Relaxed structures: BaZnGa

One point defect at a time was put into BaZnGa: Zn vacancy; Ga vacancy; Zn-on-Ga antisite. The perfect cell has 24 atoms. Its lattice was held, and the atoms relaxed.

BaZnGa (P63/mmc), relaxed in PBEsol:
{"group": "P6_3/mmc", "cell": {"a": 4.354, "c": 10.042}, "sites": [["Ba", "2a", 0, 0, 0], ["Ga", "2d", "1/3", "2/3", 0.75], ["Zn", "2c", "1/3", "2/3", 0.25]]}

BaZnGa (P63/mmc), relaxed in r2SCAN+SOC:
{"group": "P6_3/mmc", "cell": {"a": 4.385, "c": 10.33}, "sites": [["Ba", "2a", 0, 0, 0], ["Ga", "2d", "1/3", "2/3", 0.75], ["Zn", "2c", "1/3", "2/3", 0.25]]}

A neutral Zn vacancy in BaZnGa (P63/mmc), 24-atom cell, relaxed in r2SCAN:
{"group": "P-6m2", "cell": {"a": 8.771, "c": 10.334}, "sites": [["Ba", "2h", "1/3", "2/3", 0.2675], ["Ba", "6n", 0.3326, 0.1663, 0.2474], ["Ga", "1b", 0, 0, 0.5], ["Ga", "1e", "2/3", "1/3", 0], ["Ga", "3j", 0.1881, 0.3761, 0], ["Ga", "3k", 0.5022, 0.0044, 0.5], ["Zn", "1f", "2/3", "1/3", 0.5], ["Zn", "3j", 0.5055, 0.011, 0], ["Zn", "3k", 0.1649, 0.3298, 0.5]]}

A neutral Zn vacancy in BaZnGa (P63/mmc), 24-atom cell, relaxed in PBEsol:
{"group": "P-6m2", "cell": {"a": 8.707, "c": 10.042}, "sites": [["Ba", "2h", "1/3", "2/3", 0.2663], ["Ba", "6n", 0.3323, 0.1662, 0.2478], ["Ga", "1b", 0, 0, 0.5], ["Ga", "1e", "2/3", "1/3", 0], ["Ga", "3j", 0.1854, 0.3707, 0], ["Ga", "3k", 0.502, 0.004, 0.5], ["Zn", "1f", "2/3", "1/3", 0.5], ["Zn", "3j", 0.5052, 0.0104, 0], ["Zn", "3k", 0.1652, 0.3304, 0.5]]}

A neutral Zn vacancy in BaZnGa (P63/mmc), 24-atom cell, relaxed in r2SCAN+SOC:
{"group": "P-6m2", "cell": {"a": 8.769, "c": 10.33}, "sites": [["Ba", "2h", "1/3", "2/3", 0.2674], ["Ba", "6n", 0.3325, 0.1663, 0.2472], ["Ga", "1b", 0, 0, 0.5], ["Ga", "1e", "2/3", "1/3", 0], ["Ga", "3j", 0.188, 0.376, 0], ["Ga", "3k", 0.5022, 0.0045, 0.5], ["Zn", "1f", "2/3", "1/3", 0.5], ["Zn", "3j", 0.5055, 0.0109, 0], ["Zn", "3k", 0.1649, 0.3297, 0.5]]}

A neutral Ga vacancy in BaZnGa (P63/mmc), 24-atom cell, relaxed in r2SCAN:
{"group": "P-6m2", "cell": {"a": 8.771, "c": 10.334}, "sites": [["Ba", "2h", "1/3", "2/3", 0.2354], ["Ba", "6n", 0.3344, 0.1672, 0.2502], ["Ga", "1e", "2/3", "1/3", 0], ["Ga", "3j", 0.1647, 0.3294, 0], ["Ga", "3k", 0.5046, 0.0092, 0.5], ["Zn", "1a", 0, 0, 0], ["Zn", "1f", "2/3", "1/3", 0.5], ["Zn", "3j", 0.5012, 0.0025, 0], ["Zn", "3k", 0.1831, 0.3661, 0.5]]}

A neutral Ga vacancy in BaZnGa (P63/mmc), 24-atom cell, relaxed in PBEsol:
{"group": "P-6m2", "cell": {"a": 8.707, "c": 10.042}, "sites": [["Ba", "2h", "1/3", "2/3", 0.2379], ["Ba", "6n", 0.334, 0.167, 0.2503], ["Ga", "1e", "2/3", "1/3", 0], ["Ga", "3j", 0.1652, 0.3303, 0], ["Ga", "3k", 0.5039, 0.0078, 0.5], ["Zn", "1a", 0, 0, 0], ["Zn", "1f", "2/3", "1/3", 0.5], ["Zn", "3j", 0.501, 0.002, 0], ["Zn", "3k", 0.179, 0.358, 0.5]]}

A neutral Ga vacancy in BaZnGa (P63/mmc), 24-atom cell, relaxed in r2SCAN+SOC:
{"group": "P-6m2", "cell": {"a": 8.769, "c": 10.33}, "sites": [["Ba", "2g", 0, 0, 0.2355], ["Ba", "6n", 0.0009, 0.5005, 0.2503], ["Ga", "1c", "1/3", "2/3", 0], ["Ga", "3j", 0.3373, 0.1686, 0], ["Ga", "3k", 0.1713, 0.3425, 0.5], ["Zn", "1d", "1/3", "2/3", 0.5], ["Zn", "1e", "2/3", "1/3", 0], ["Zn", "3j", 0.1679, 0.3358, 0], ["Zn", "3k", 0.3004, 0.1502, 0.5]]}

A neutral Zn-on-Ga antisite in BaZnGa (P63/mmc), 24-atom cell, relaxed in r2SCAN:
{"group": "P-6m2", "cell": {"a": 8.771, "c": 10.334}, "sites": [["Ba", "2h", "1/3", "2/3", 0.2442], ["Ba", "6n", 0.335, 0.1675, 0.2483], ["Ga", "1e", "2/3", "1/3", 0], ["Ga", "3j", 0.1658, 0.3315, 0], ["Ga", "3k", 0.5014, 0.0028, 0.5], ["Zn", "1a", 0, 0, 0], ["Zn", "1b", 0, 0, 0.5], ["Zn", "1f", "2/3", "1/3", 0.5], ["Zn", "3j", 0.5, 0, 0], ["Zn", "3k", 0.1712, 0.3424, 0.5]]}

A neutral Zn-on-Ga antisite in BaZnGa (P63/mmc), 24-atom cell, relaxed in PBEsol:
{"group": "P-6m2", "cell": {"a": 8.707, "c": 10.042}, "sites": [["Ba", "2h", "1/3", "2/3", 0.2451], ["Ba", "6n", 0.3351, 0.1675, 0.2493], ["Ga", "1e", "2/3", "1/3", 0], ["Ga", "3j", 0.166, 0.332, 0], ["Ga", "3k", 0.5012, 0.0024, 0.5], ["Zn", "1a", 0, 0, 0], ["Zn", "1b", 0, 0, 0.5], ["Zn", "1f", "2/3", "1/3", 0.5], ["Zn", "3j", 0.5002, 0.0004, 0], ["Zn", "3k", 0.1704, 0.3407, 0.5]]}

A neutral Zn-on-Ga antisite in BaZnGa (P63/mmc), 24-atom cell, relaxed in r2SCAN+SOC:
{"group": "P-6m2", "cell": {"a": 8.769, "c": 10.33}, "sites": [["Ba", "2h", "1/3", "2/3", 0.2441], ["Ba", "6n", 0.3351, 0.1676, 0.2483], ["Ga", "1e", "2/3", "1/3", 0], ["Ga", "3j", 0.1657, 0.3315, 0], ["Ga", "3k", 0.5015, 0.0029, 0.5], ["Zn", "1a", 0, 0, 0], ["Zn", "1b", 0, 0, 0.5], ["Zn", "1f", "2/3", "1/3", 0.5], ["Zn", "3j", 0.5, 0.0001, 0], ["Zn", "3k", 0.1713, 0.3425, 0.5]]}
